Crystal record: ZnGeO2 (Pm)

This crystal was built from MgSnO2 (Pm; itself made from SnO by substitution) by replacing Sn by Ge, then replacing Mg by Zn.

How was it computed?
Structure relaxed by PBEsol in the program VASP. Also run on that structure: the hybrid B3LYP (VASP). Relaxed separately: the machine-learned potential MACE-MPA-0.

Computing times, on virtual CPUs of a shared server
Method | k-points | One run
PBEsol (VASP) | 4×7×5 | 2 min on 1 CPU
B3LYP (VASP) | 2×4×3 | 4.7 min on 4 CPUs
MACE-MPA-0 | n/a | under 1 s on 1 CPU
One run is the wall time to compute the 8-atom cell from scratch, at fixed geometry with those k-points, plus any analysis of its bands, orbitals and charges, which differs between methods.

The B3LYP k-mesh misses a band edge, which was reached by a step of 0.51 eV along the PBEsol bands.

Where are the atoms?
Monoclinic, Pm (No. 6), with a = 5.247 Å, b = 3.148 Å, c = 6.874 Å, β = 91.9°
O 1a (0.102, 0, 0.946), 1b (0.995, 1/2, 0.262), 1a (0.570, 0, 0.254), 1b (0.417, 1/2, 0.601)
Zn 1b (0.369, 1/2, 0.315), 1a (0.316, 0, 0.725)
Ge 1a (0.852, 0, 0.420), 1b (0.879, 1/2, 0.978)

Ge has 3 O at 1.84 to 2.07 Å.

What does the calculation predict?
Band gap (eV): PBEsol gives 1.70, B3LYP gives 3.41
Formation energy (eV/atom): PBEsol gives −1.220, MACE-MPA-0 gives −1.301
Volume per atom (Å³): PBEsol gives 14.18, MACE-MPA-0 gives 15.81
Mean static permittivity: PBEsol gives 14.5
Bulk modulus (GPa): PBEsol gives 31
Harmonic-mean electron mass (m_e): PBEsol gives 0.433
Long-wavelength refractive index: PBEsol gives 2.27
Shear modulus (GPa): PBEsol gives 18
Debye temperature from elasticity (K): PBEsol gives 259

In PBEsol the gap is nearly direct; the valence edge is mainly O p.

What is known of its stability?
At 0 K, PBEsol finds no imaginary vibration at the zone centre, though MACE-MPA-0 finds almost no stiffness against one strain.